Relaxed structures: CaScAu4Al2

In CaScAu4Al2, one Al atom in 8 was replaced by Si, Ga or Sn. All runs used one cell of 32 atoms, in which the atoms and the lattice relaxed.

CaScAu4Al2 (R-3m), relaxed in r2SCAN:
{"group": "R-3m", "cell": {"a": 4.52, "c": 26.099}, "sites": [["Al", "6c", 0, 0, 0.241], ["Au", "6c", 0, 0, 0.1204], ["Au", "6c", 0, 0, 0.3951], ["Ca", "3a", 0, 0, 0], ["Sc", "3b", 0, 0, 0.5]]}

CaScAu4Al2 (R-3m), relaxed in PBEsol:
{"group": "R-3m", "cell": {"a": 4.519, "c": 25.309}, "sites": [["Al", "6c", 0, 0, 0.2423], ["Au", "6c", 0, 0, 0.1221], ["Au", "6c", 0, 0, 0.393], ["Ca", "3a", 0, 0, 0], ["Sc", "3b", 0, 0, 0.5]]}

CaScAu4Al2 (R-3m), relaxed in r2SCAN+D3(BJ):
{"group": "R-3m", "cell": {"a": 4.512, "c": 25.467}, "sites": [["Al", "6c", 0, 0, 0.2422], ["Au", "6c", 0, 0, 0.1213], ["Au", "6c", 0, 0, 0.3932], ["Ca", "3a", 0, 0, 0], ["Sc", "3b", 0, 0, 0.5]]}

Si substituting for Al in CaScAu4Al2 (R-3m), 1 in 8, relaxed in r2SCAN:
{"group": "R3m", "cell": {"a": 8.941, "c": 26.989}, "sites": [["Al", "3a", 0, 0, 0.243], ["Al", "9b", 0.1694, 0.3389, 0.5911], ["Al", "9b", 0.1772, 0.3545, 0.0669], ["Au", "3a", 0, 0, 0.113], ["Au", "3a", 0, 0, 0.3481], ["Au", "3a", 0, 0, 0.6064], ["Au", "3a", 0, 0, 0.903], ["Au", "9b", 0.0065, 0.5033, 0.8979], ["Au", "9b", 0.013, 0.5065, 0.1039], ["Au", "9b", 0.1679, 0.3359, 0.9609], ["Au", "9b", 0.1702, 0.3404, 0.7231], ["Ca", "3a", 0, 0, 0.4958], ["Ca", "9b", 0.014, 0.507, 0.5025], ["Sc", "3a", 0, 0, 0.0079], ["Sc", "9b", 0.1861, 0.3722, 0.3344], ["Si", "3a", 0, 0, 0.7405]]}

Si substituting for Al in CaScAu4Al2 (R-3m), 1 in 8, relaxed in PBEsol:
{"group": "R3m", "cell": {"a": 8.969, "c": 25.887}, "sites": [["Al", "3a", 0, 0, 0.7532], ["Al", "9b", 0.0044, 0.5022, 0.7413], ["Al", "9b", 0.0115, 0.5057, 0.2612], ["Au", "3a", 0, 0, 0.0999], ["Au", "3a", 0, 0, 0.391], ["Au", "3a", 0, 0, 0.6447], ["Au", "3a", 0, 0, 0.8876], ["Au", "9b", 0.0043, 0.5022, 0.6151], ["Au", "9b", 0.0049, 0.5024, 0.3737], ["Au", "9b", 0.169, 0.338, 0.4385], ["Au", "9b", 0.1712, 0.3424, 0.2274], ["Ca", "3a", 0, 0, 0.5041], ["Ca", "9b", 0.1725, 0.3449, 0.8316], ["Sc", "3a", 0, 0, 0.9943], ["Sc", "9b", 0.0264, 0.5132, 0.9997], ["Si", "3a", 0, 0, 0.2602]]}

Si substituting for Al in CaScAu4Al2 (R-3m), 1 in 8, relaxed in r2SCAN+D3(BJ):
{"group": "R3m", "cell": {"a": 8.936, "c": 26.233}, "sites": [["Al", "3a", 0, 0, 0.7603], ["Al", "9b", 0.0049, 0.5025, 0.7421], ["Al", "9b", 0.0182, 0.5091, 0.2643], ["Au", "3a", 0, 0, 0.0975], ["Au", "3a", 0, 0, 0.3927], ["Au", "3a", 0, 0, 0.6505], ["Au", "3a", 0, 0, 0.8834], ["Au", "9b", 0.0044, 0.5022, 0.3731], ["Au", "9b", 0.0076, 0.5038, 0.6119], ["Au", "9b", 0.1695, 0.3389, 0.4374], ["Au", "9b", 0.173, 0.346, 0.2279], ["Ca", "3a", 0, 0, 0.5041], ["Ca", "9b", 0.1754, 0.3508, 0.8311], ["Sc", "3a", 0, 0, 0.9919], ["Sc", "9b", 0.0345, 0.5172, 0.9991], ["Si", "3a", 0, 0, 0.2586]]}

Ga substituting for Al in CaScAu4Al2 (R-3m), 1 in 8, relaxed in r2SCAN:
{"group": "R3m", "cell": {"a": 9.01, "c": 26.462}, "sites": [["Al", "3a", 0, 0, 0.249], ["Al", "9b", 0.169, 0.3381, 0.5923], ["Al", "9b", 0.1727, 0.3455, 0.0705], ["Au", "3a", 0, 0, 0.1082], ["Au", "3a", 0, 0, 0.3535], ["Au", "3a", 0, 0, 0.6092], ["Au", "3a", 0, 0, 0.8987], ["Au", "9b", 0.0059, 0.5029, 0.8966], ["Au", "9b", 0.0131, 0.5066, 0.1042], ["Au", "9b", 0.1676, 0.3353, 0.9605], ["Au", "9b", 0.1693, 0.3386, 0.7192], ["Ca", "3a", 0, 0, 0.4963], ["Ca", "9b", 0.006, 0.503, 0.5018], ["Ga", "3a", 0, 0, 0.7442], ["Sc", "3a", 0, 0, 0.0041], ["Sc", "9b", 0.1812, 0.3624, 0.3339]]}

Ga substituting for Al in CaScAu4Al2 (R-3m), 1 in 8, relaxed in PBEsol:
{"group": "R3m", "cell": {"a": 9.041, "c": 25.311}, "sites": [["Al", "3a", 0, 0, 0.7474], ["Al", "9b", 0.0027, 0.5013, 0.7411], ["Al", "9b", 0.004, 0.502, 0.2577], ["Au", "3a", 0, 0, 0.1042], ["Au", "3a", 0, 0, 0.3869], ["Au", "3a", 0, 0, 0.6356], ["Au", "3a", 0, 0, 0.8896], ["Au", "9b", 0.0034, 0.5017, 0.3745], ["Au", "9b", 0.0053, 0.5026, 0.6202], ["Au", "9b", 0.1685, 0.3371, 0.4405], ["Au", "9b", 0.1707, 0.3413, 0.2266], ["Ca", "3a", 0, 0, 0.5032], ["Ca", "9b", 0.1699, 0.3398, 0.8325], ["Ga", "3a", 0, 0, 0.2559], ["Sc", "3a", 0, 0, 0.9973], ["Sc", "9b", 0.0155, 0.5077, 0.0001]]}

Ga substituting for Al in CaScAu4Al2 (R-3m), 1 in 8, relaxed in r2SCAN+D3(BJ):
{"group": "R3m", "cell": {"a": 9.021, "c": 25.561}, "sites": [["Al", "3a", 0, 0, 0.2503], ["Al", "9b", 0.1686, 0.3371, 0.5929], ["Al", "9b", 0.17, 0.3401, 0.0741], ["Au", "3a", 0, 0, 0.1099], ["Au", "3a", 0, 0, 0.3594], ["Au", "3a", 0, 0, 0.6101], ["Au", "3a", 0, 0, 0.8959], ["Au", "9b", 0.005, 0.5025, 0.8937], ["Au", "9b", 0.01, 0.505, 0.1062], ["Au", "9b", 0.1683, 0.3365, 0.9596], ["Au", "9b", 0.1691, 0.3383, 0.7149], ["Ca", "3a", 0, 0, 0.496], ["Ca", "9b", 0.0061, 0.503, 0.5011], ["Ga", "3a", 0, 0, 0.7479], ["Sc", "3a", 0, 0, 0.0029], ["Sc", "9b", 0.1775, 0.3549, 0.3334]]}

Sn substituting for Al in CaScAu4Al2 (R-3m), 1 in 8, relaxed in r2SCAN:
{"group": "R3m", "cell": {"a": 9.125, "c": 25.882}, "sites": [["Al", "3a", 0, 0, 0.7434], ["Al", "9b", 0.0025, 0.5012, 0.2581], ["Al", "9b", 0.0025, 0.5013, 0.7375], ["Au", "3a", 0, 0, 0.106], ["Au", "3a", 0, 0, 0.389], ["Au", "3a", 0, 0, 0.6371], ["Au", "3a", 0, 0, 0.8942], ["Au", "9b", 0.0023, 0.5012, 0.3775], ["Au", "9b", 0.0104, 0.5052, 0.6236], ["Au", "9b", 0.1688, 0.3377, 0.438], ["Au", "9b", 0.178, 0.3559, 0.2272], ["Ca", "3a", 0, 0, 0.501], ["Ca", "9b", 0.0021, 0.501, 0.4993], ["Sc", "3a", 0, 0, 0.0004], ["Sc", "9b", 0.0143, 0.5071, 0.9996], ["Sn", "3a", 0, 0, 0.2463]]}

Sn substituting for Al in CaScAu4Al2 (R-3m), 1 in 8, relaxed in PBEsol:
{"group": "R3m", "cell": {"a": 9.217, "c": 24.241}, "sites": [["Al", "3a", 0, 0, 0.7452], ["Al", "9b", 0.0008, 0.5004, 0.2547], ["Al", "9b", 0.0014, 0.5007, 0.7461], ["Au", "3a", 0, 0, 0.1127], ["Au", "3a", 0, 0, 0.3781], ["Au", "3a", 0, 0, 0.6309], ["Au", "3a", 0, 0, 0.8908], ["Au", "9b", 0.0048, 0.5024, 0.3727], ["Au", "9b", 0.0129, 0.5064, 0.6295], ["Au", "9b", 0.1674, 0.3348, 0.4427], ["Au", "9b", 0.1755, 0.351, 0.2191], ["Ca", "3a", 0, 0, 0.4987], ["Ca", "9b", 0.0031, 0.5016, 0.5004], ["Sc", "3a", 0, 0, 0.0028], ["Sc", "9b", 0.0046, 0.5023, 0.9982], ["Sn", "3a", 0, 0, 0.2505]]}

Sn substituting for Al in CaScAu4Al2 (R-3m), 1 in 8, relaxed in r2SCAN+D3(BJ):
{"group": "R3m", "cell": {"a": 9.141, "c": 24.952}, "sites": [["Al", "3a", 0, 0, 0.254], ["Al", "9b", 0.1677, 0.3354, 0.0765], ["Al", "9b", 0.1678, 0.3355, 0.592], ["Au", "3a", 0, 0, 0.1087], ["Au", "3a", 0, 0, 0.3646], ["Au", "3a", 0, 0, 0.6148], ["Au", "3a", 0, 0, 0.8913], ["Au", "9b", 0.0036, 0.5018, 0.8927], ["Au", "9b", 0.0206, 0.5103, 0.1097], ["Au", "9b", 0.1685, 0.337, 0.9586], ["Au", "9b", 0.1726, 0.3451, 0.7081], ["Ca", "3a", 0, 0, 0.4996], ["Ca", "9b", 0.1669, 0.3339, 0.8337], ["Sc", "3a", 0, 0, 0.9992], ["Sc", "9b", 0.1721, 0.3441, 0.3341], ["Sn", "3a", 0, 0, 0.7512]]}
